Relaxed structures from a DFT study of Al on Hf's site in HfO2 (Pca21)

They can include metastable forms and reference structures, such as a clean host or a free molecule. Learned potentials proposed many of the starting structures, and made any amorphous part.

A periodic cell (AlHf31O64, charge +1), relaxed in DD-RSH-CAM:
96
Lattice="10.4923 0 0 5.2462 -10.0601 0 5.2462 0 -10.1175" pbc="T T T"
Hf 15.893 -8.864 -10.099
Hf 13.3 -6.087 -10.058
Hf 10.646 -3.854 -10.088
Hf 15.881 -3.808 -10.09
Hf 8.02 -1.179 -10.101
Hf 13.27 -1.161 -10.113
Hf 18.364 -6.145 -10.004
Al 10.843 -9.109 -9.758
O 19.898 -9.879 -8.958
O 14.566 -9.879 -8.862
O 11.892 -5.195 -8.819
O 17.118 -5.158 -8.794
O 9.263 -4.841 -8.834
O 14.511 -4.825 -8.828
O 6.712 -0.163 -8.811
O 11.945 -0.128 -8.848
O 16.492 -7.8 -8.381
O 8.639 -7.224 -8.406
O 11.23 -7.928 -8.314
O 13.836 -7.198 -8.338
O 5.969 -2.822 -8.311
O 11.213 -2.828 -8.341
O 8.592 -2.166 -8.318
O 13.826 -2.151 -8.29
Hf 18.226 -8.861 -7.605
Hf 10.334 -6.231 -7.575
Hf 5.079 -1.168 -7.574
Hf 10.33 -1.168 -7.573
Hf 12.966 -8.852 -7.536
Hf 15.552 -6.195 -7.538
Hf 7.713 -3.814 -7.529
Hf 12.927 -3.82 -7.537
O 9.071 -9.88 -6.356
O 14.334 -9.889 -6.331
O 6.428 -5.19 -6.294
O 11.677 -5.202 -6.29
O 9.056 -4.875 -6.306
O 14.296 -4.849 -6.294
O 6.454 -0.168 -6.308
O 11.709 -0.18 -6.319
O 17.633 -7.859 -5.874
O 12.396 -7.869 -5.763
O 9.754 -7.235 -5.817
O 14.997 -7.22 -5.805
O 7.141 -2.835 -5.773
O 12.375 -2.844 -5.776
O 4.512 -2.17 -5.787
O 9.764 -2.201 -5.816
Hf 15.903 -8.89 -5.079
Hf 13.276 -1.179 -5.06
Hf 10.653 -8.889 -5.047
Hf 8.024 -6.225 -5.047
Hf 13.273 -6.201 -5.009
Hf 5.4 -3.828 -5.041
Hf 10.642 -3.846 -5.006
Hf 8.046 -1.163 -5.038
O 9.253 -9.884 -3.802
O 14.54 -9.873 -3.825
O 6.657 -5.199 -3.777
O 9.277 -4.878 -3.776
O 14.544 -4.845 -3.769
O 6.643 -0.19 -3.787
O 11.893 -0.199 -3.766
O 11.916 -5.213 -3.75
O 6.022 -7.848 -3.384
O 11.195 -7.863 -3.272
O 8.572 -7.242 -3.269
O 5.955 -2.841 -3.257
O 3.321 -2.201 -3.272
O 8.606 -2.196 -3.291
O 13.898 -7.228 -3.218
O 11.208 -2.861 -3.212
Hf 7.657 -8.93 -2.554
Hf 5.16 -6.195 -2.598
Hf 12.934 -8.895 -2.537
Hf 10.288 -6.219 -2.514
Hf 12.933 -3.863 -2.491
Hf 7.696 -3.816 -2.515
Hf 5.05 -1.179 -2.522
Hf 10.298 -1.129 -2.465
O 14.152 -10.016 -1.374
O 8.992 -9.891 -1.262
O 6.44 -5.182 -1.251
O 6.347 -0.139 -1.25
O 11.632 -5.206 -1.213
O 3.823 -5.124 -1.228
O 9.058 -4.822 -1.242
O 1.127 -0.093 -1.148
O 6.932 -7.725 -0.792
O 5.484 -7.644 -0.778
O 9.651 -7.25 -0.752
O 4.479 -2.244 -0.775
O 12.465 -7.845 -0.746
O 1.914 -2.877 -0.709
O 7.132 -2.83 -0.738
O 9.766 -2.181 -0.716

A periodic cell (AlHf31O64, net moment 1 μB), relaxed in DD-RSH-CAM:
96
Lattice="10.4923 0 0 5.2462 -10.0601 0 5.2462 0 -10.1175" pbc="T T T"
Hf 15.902 -8.88 -10.092
Hf 13.269 -6.214 -10.079
Hf 10.664 -3.854 -10.099
Hf 15.888 -3.849 -10.098
Hf 8.013 -1.179 -10.097
Hf 18.474 -6.192 -10.035
Al 10.914 -8.928 -9.858
O 19.924 -9.841 -8.995
O 14.576 -9.889 -8.857
O 11.96 -0.147 -8.851
O 11.925 -5.195 -8.831
O 17.166 -5.187 -8.829
O 9.304 -4.853 -8.844
O 14.545 -4.841 -8.825
O 6.716 -0.118 -8.838
O 11.22 -7.879 -8.308
O 16.484 -7.843 -8.343
O 8.59 -7.173 -8.286
O 13.851 -7.203 -8.305
O 5.987 -2.817 -8.336
O 11.232 -2.83 -8.343
O 8.602 -2.174 -8.321
O 13.852 -2.149 -8.31
Hf 18.234 -8.862 -7.602
Hf 10.342 -6.214 -7.555
Hf 15.574 -6.2 -7.552
Hf 7.715 -3.831 -7.551
Hf 12.956 -3.826 -7.561
Hf 10.347 -1.17 -7.577
Hf 5.097 -1.129 -7.63
Hf 12.972 -8.859 -7.548
O 9.092 -9.868 -6.367
O 14.345 -9.88 -6.336
O 6.442 -5.189 -6.307
O 11.696 -5.193 -6.301
O 9.065 -4.857 -6.306
O 14.313 -4.846 -6.306
O 6.465 -0.169 -6.324
O 11.721 -0.178 -6.316
O 7.16 -7.872 -5.82
O 12.404 -7.875 -5.768
O 9.777 -7.209 -5.767
O 15.019 -7.208 -5.783
O 7.15 -2.84 -5.791
O 12.393 -2.837 -5.786
O 4.531 -2.158 -5.806
O 9.777 -2.188 -5.819
Hf 15.92 -8.889 -5.062
Hf 5.405 -3.818 -5.052
Hf 8.053 -1.169 -5.051
Hf 13.29 -1.163 -5.054
Hf 10.656 -8.896 -5.043
Hf 8.034 -6.217 -5.032
Hf 13.276 -6.198 -5.033
Hf 10.656 -3.838 -5.019
O 9.278 -9.892 -3.809
O 14.538 -9.876 -3.835
O 6.649 -5.207 -3.778
O 11.916 -5.21 -3.768
O 9.288 -4.873 -3.782
O 14.539 -4.849 -3.787
O 6.654 -0.195 -3.799
O 11.904 -0.177 -3.754
O 5.967 -7.857 -3.305
O 11.184 -7.876 -3.262
O 5.952 -2.848 -3.258
O 3.328 -2.203 -3.282
O 8.598 -2.221 -3.316
O 8.546 -7.219 -3.22
O 13.845 -7.208 -3.234
O 11.204 -2.856 -3.237
Hf 5.095 -6.194 -2.58
Hf 12.929 -8.901 -2.542
Hf 10.296 -6.219 -2.509
Hf 12.929 -3.856 -2.498
Hf 7.701 -3.842 -2.518
Hf 5.046 -1.176 -2.521
Hf 10.302 -1.139 -2.477
Hf 7.621 -8.879 -2.447
O 8.884 -0.001 -1.414
O 8.996 -9.914 -1.262
O 6.349 -0.14 -1.259
O 6.405 -5.241 -1.241
O 11.661 -5.215 -1.234
O 3.81 -4.997 -1.249
O 9.036 -4.873 -1.248
O 1.083 -0.101 -1.168
O 7.139 -2.845 -0.75
O 4.492 -2.229 -0.759
O 12.481 -7.875 -0.725
O 4.653 -7.534 -0.673
O 9.758 -7.236 -0.729
O 1.906 -2.856 -0.731
O 9.761 -2.225 -0.741
O 7.078 -7.883 -0.629
Hf 8.049 -1.168 -0.002

A periodic cell (AlHf31O64, charge -1), relaxed in DD-RSH-CAM:
96
Lattice="10.4923 0 0 5.2462 -10.0601 0 5.2462 0 -10.1175" pbc="T T T"
Hf 15.887 -8.879 -10.101
Hf 18.576 -6.28 -10.078
Hf 13.266 -6.211 -10.088
Hf 15.916 -3.868 -10.107
Hf 10.661 -3.842 -10.098
Hf 7.983 -1.159 -10.094
Al 10.819 -8.748 -9.933
O 19.889 -9.8 -8.996
O 14.544 -9.886 -8.857
O 11.937 -0.16 -8.855
O 11.937 -5.181 -8.829
O 17.182 -5.21 -8.844
O 9.318 -4.852 -8.83
O 14.553 -4.837 -8.829
O 6.686 -0.113 -8.845
O 11.22 -7.857 -8.328
O 16.468 -7.872 -8.322
O 8.586 -7.177 -8.263
O 13.852 -7.199 -8.309
O 5.992 -2.819 -8.346
O 11.235 -2.828 -8.33
O 8.593 -2.177 -8.324
O 13.854 -2.132 -8.303
Hf 5.104 -1.112 -7.651
Hf 12.956 -8.865 -7.571
Hf 18.227 -8.877 -7.606
Hf 10.348 -6.201 -7.554
Hf 15.59 -6.201 -7.568
Hf 7.711 -3.854 -7.57
Hf 12.97 -3.824 -7.562
Hf 10.334 -1.17 -7.586
O 9.096 -9.874 -6.372
O 14.337 -9.884 -6.34
O 6.447 -5.2 -6.309
O 11.706 -5.189 -6.306
O 9.069 -4.855 -6.301
O 14.324 -4.849 -6.302
O 6.463 -0.169 -6.328
O 11.721 -0.184 -6.323
O 7.17 -7.885 -5.805
O 12.406 -7.872 -5.78
O 9.79 -7.206 -5.764
O 15.03 -7.218 -5.792
O 7.155 -2.853 -5.791
O 12.405 -2.843 -5.781
O 4.542 -2.168 -5.806
O 9.787 -2.185 -5.818
Hf 15.92 -8.896 -5.062
Hf 8.052 -1.182 -5.053
Hf 13.306 -1.169 -5.057
Hf 10.663 -8.893 -5.046
Hf 8.033 -6.217 -5.028
Hf 13.302 -6.206 -5.025
Hf 5.411 -3.841 -5.031
Hf 10.661 -3.84 -5.021
O 9.289 -9.897 -3.81
O 14.549 -9.889 -3.834
O 6.68 -5.201 -3.776
O 11.924 -5.211 -3.784
O 9.304 -4.88 -3.78
O 14.554 -4.881 -3.76
O 6.667 -0.191 -3.797
O 11.918 -0.185 -3.765
O 5.956 -7.871 -3.292
O 11.181 -7.885 -3.267
O 5.958 -2.846 -3.253
O 3.337 -2.209 -3.285
O 8.601 -2.226 -3.318
O 8.554 -7.221 -3.225
O 13.824 -7.224 -3.237
O 11.209 -2.86 -3.243
Hf 7.622 -8.877 -2.451
Hf 12.926 -8.905 -2.522
Hf 10.314 -6.221 -2.507
Hf 7.705 -3.851 -2.517
Hf 12.946 -3.869 -2.506
Hf 5.049 -1.185 -2.517
Hf 10.311 -1.146 -2.473
Hf 5.073 -6.272 -2.447
O 8.878 -0.018 -1.417
O 8.995 -9.913 -1.265
O 11.687 -5.216 -1.258
O 9.055 -4.871 -1.251
O 6.343 -0.156 -1.258
O 6.435 -5.212 -1.238
O 3.819 -4.922 -1.231
O 1.066 -0.072 -1.188
O 1.898 -2.834 -0.751
O 7.112 -7.879 -0.657
O 12.385 -7.892 -0.73
O 4.565 -7.368 -0.662
O 9.755 -7.223 -0.727
O 7.139 -2.84 -0.746
O 4.496 -2.205 -0.742
O 9.766 -2.229 -0.729
Hf 8.044 -1.168 -0.002
